Relaxed structures: VW2Si6

One point defect at a time was put into VW2Si6: V vacancy; C interstitial. The perfect cell has 36 atoms. Its lattice was held, and the atoms relaxed.

VW2Si6 (C222), relaxed in r2SCAN+SOC:
{"group": "C222", "cell": {"a": 4.578, "b": 7.959, "c": 6.456}, "sites": [["Si", "4g", 0, 0.3396, 0], ["Si", "8l", 0.2474, 0.4199, 0.3279], ["V", "2a", 0, 0, 0], ["W", "4k", 0.25, 0.25, 0.6658]]}

A neutral V vacancy in VW2Si6 (C222), 36-atom cell, relaxed in r2SCAN:
{"group": "F222", "cell": {"a": 9.159, "b": 12.912, "c": 15.921}, "sites": [["Si", "8g", 0, 0, 0.1703], ["Si", "8g", 0, 0, 0.3306], ["Si", "16k", 0.1186, 0.1591, 0.9602], ["Si", "16k", 0.1224, 0.1638, 0.2903], ["Si", "16k", 0.1239, 0.1644, 0.7901], ["Si", "16k", 0.1263, 0.166, 0.4608], ["Si", "16k", 0.2494, 0.0021, 0.4216], ["V", "4b", 0, 0, 0.5], ["V", "8i", 0.25, 0.0003, 0.75], ["W", "16k", 0.1221, 0.1675, 0.1252], ["W", "16k", 0.1266, 0.1677, 0.6246]]}

A neutral V vacancy in VW2Si6 (C222), 36-atom cell, relaxed in PBEsol:
{"group": "F222", "cell": {"a": 9.149, "b": 12.899, "c": 15.907}, "sites": [["Si", "8g", 0, 0, 0.1696], ["Si", "8g", 0, 0, 0.3307], ["Si", "16k", 0.1186, 0.1588, 0.9602], ["Si", "16k", 0.1227, 0.1638, 0.2903], ["Si", "16k", 0.1241, 0.1644, 0.79], ["Si", "16k", 0.1262, 0.1661, 0.4608], ["Si", "16k", 0.2494, 0.0021, 0.4213], ["V", "4b", 0, 0, 0.5], ["V", "8i", 0.25, 0.0002, 0.75], ["W", "16k", 0.1222, 0.1676, 0.1252], ["W", "16k", 0.1265, 0.1678, 0.6245]]}

A neutral V vacancy in VW2Si6 (C222), 36-atom cell, relaxed in r2SCAN+SOC:
{"group": "F222", "cell": {"a": 9.157, "b": 12.912, "c": 15.918}, "sites": [["Si", "8g", 0, 0, 0.1702], ["Si", "8g", 0, 0, 0.3307], ["Si", "16k", 0.1186, 0.159, 0.9603], ["Si", "16k", 0.1224, 0.1638, 0.2903], ["Si", "16k", 0.1239, 0.1644, 0.7901], ["Si", "16k", 0.1263, 0.166, 0.4608], ["Si", "16k", 0.2495, 0.0021, 0.4216], ["V", "4b", 0, 0, 0.5], ["V", "8i", 0.25, 0.0002, 0.75], ["W", "16k", 0.1221, 0.1676, 0.1252], ["W", "16k", 0.1266, 0.1678, 0.6246]]}

A neutral C interstitial in VW2Si6 (C222), 36-atom cell, relaxed in r2SCAN:
37
Lattice="-4.5793 0 -6.4561 4.5793 0 -6.4561 4.5793 -7.9607 0" pbc="T T T"
C 2.451 -5.112 -11.951
W 1.164 -1.982 -10.801
W 3.524 -6.063 -10.63
W 1.148 -5.942 -8.642
W 5.73 -5.938 -8.648
Si 3.421 -4.568 -8.613
Si 1.138 -3.295 -8.579
W -1.146 -1.96 -8.642
W 3.423 -1.944 -8.637
Si 1.156 -0.613 -8.593
Si 3.424 -7.339 -8.512
V -0.011 -7.896 -6.46
V 4.602 -7.917 -6.454
Si 6.854 -6.753 -6.511
Si 2.273 -6.615 -6.466
Si 0.017 -5.25 -6.48
Si 4.505 -5.242 -6.545
V 2.28 -3.947 -6.486
Si 0.001 -2.665 -6.488
Si 4.553 -2.655 -6.496
Si 2.296 -1.277 -6.472
Si -2.288 -1.172 -6.488
Si 1.134 -4.595 -4.38
Si -1.137 -3.291 -4.387
Si 3.426 -3.298 -4.38
Si -1.14 -0.61 -4.36
Si 3.43 -0.638 -4.351
Si 1.197 -7.327 -4.339
Si 5.73 -7.345 -4.306
W 3.459 -5.929 -4.337
Si 5.635 -4.544 -4.303
W 1.138 -1.962 -4.33
Si 3.436 -7.281 -2.159
Si 3.458 -4.582 -2.169
Si 1.071 -3.297 -2.233
Si 1.134 -0.616 -2.127
V 2.234 -3.772 -0.206

A neutral C interstitial in VW2Si6 (C222), 36-atom cell, relaxed in PBEsol:
37
Lattice="-4.5745 0 -6.4496 4.5745 0 -6.4496 4.5745 -7.9535 0" pbc="T T T"
C 2.459 -5.109 -11.942
W 1.163 -1.981 -10.789
W 3.519 -6.057 -10.613
W 1.147 -5.937 -8.629
W 5.723 -5.933 -8.642
Si 3.416 -4.564 -8.599
Si 1.137 -3.292 -8.569
W -1.145 -1.958 -8.634
W 3.419 -1.942 -8.628
Si 1.152 -0.613 -8.585
Si 3.422 -7.332 -8.499
V -0.011 -7.889 -6.452
Si 6.846 -6.746 -6.51
Si 2.268 -6.605 -6.457
Si 0.002 -5.247 -6.472
Si 4.514 -5.235 -6.534
V 2.277 -3.943 -6.477
Si -0.001 -2.658 -6.48
Si 4.551 -2.648 -6.49
Si 2.294 -1.28 -6.466
Si -2.286 -1.179 -6.482
V 4.599 -7.909 -6.446
Si 1.133 -4.591 -4.378
Si -1.143 -3.296 -4.385
Si 3.421 -3.294 -4.376
Si -1.137 -0.612 -4.357
Si 1.194 -7.321 -4.335
Si 5.726 -7.331 -4.304
W 3.457 -5.924 -4.335
Si 5.634 -4.541 -4.297
W 1.136 -1.959 -4.328
Si 3.427 -0.637 -4.346
Si 3.436 -7.274 -2.159
Si 3.45 -4.579 -2.168
Si 1.071 -3.293 -2.233
Si 1.131 -0.615 -2.126
V 2.23 -3.766 -0.212

A neutral C interstitial in VW2Si6 (C222), 36-atom cell, relaxed in r2SCAN+SOC:
37
Lattice="-4.5785 0 -6.4559 4.5785 0 -6.4559 4.5785 -7.959 0" pbc="T T T"
C 2.451 -5.115 -11.951
W 1.164 -1.982 -10.801
W 3.523 -6.061 -10.627
W 5.728 -5.937 -8.65
W 1.148 -5.941 -8.642
Si 3.42 -4.565 -8.612
Si 1.138 -3.295 -8.579
W -1.146 -1.96 -8.642
W 3.422 -1.943 -8.637
Si 1.155 -0.613 -8.593
Si 3.423 -7.338 -8.511
V -0.011 -7.894 -6.459
V 4.601 -7.914 -6.454
Si 6.851 -6.75 -6.513
Si 2.272 -6.613 -6.465
Si 0.016 -5.25 -6.48
Si 4.504 -5.242 -6.546
V 2.28 -3.946 -6.485
Si 0.001 -2.664 -6.487
Si 4.552 -2.654 -6.496
Si 2.295 -1.277 -6.472
Si -2.287 -1.173 -6.488
Si 1.133 -4.592 -4.381
Si -1.137 -3.291 -4.387
Si 3.426 -3.297 -4.38
Si -1.14 -0.609 -4.36
Si 3.429 -0.637 -4.351
Si 1.196 -7.326 -4.339
Si 5.729 -7.344 -4.307
W 3.458 -5.928 -4.336
Si 5.635 -4.543 -4.304
W 1.138 -1.962 -4.329
Si 3.436 -7.279 -2.159
Si 3.458 -4.581 -2.169
Si 1.071 -3.297 -2.233
Si 1.133 -0.615 -2.126
V 2.234 -3.772 -0.207
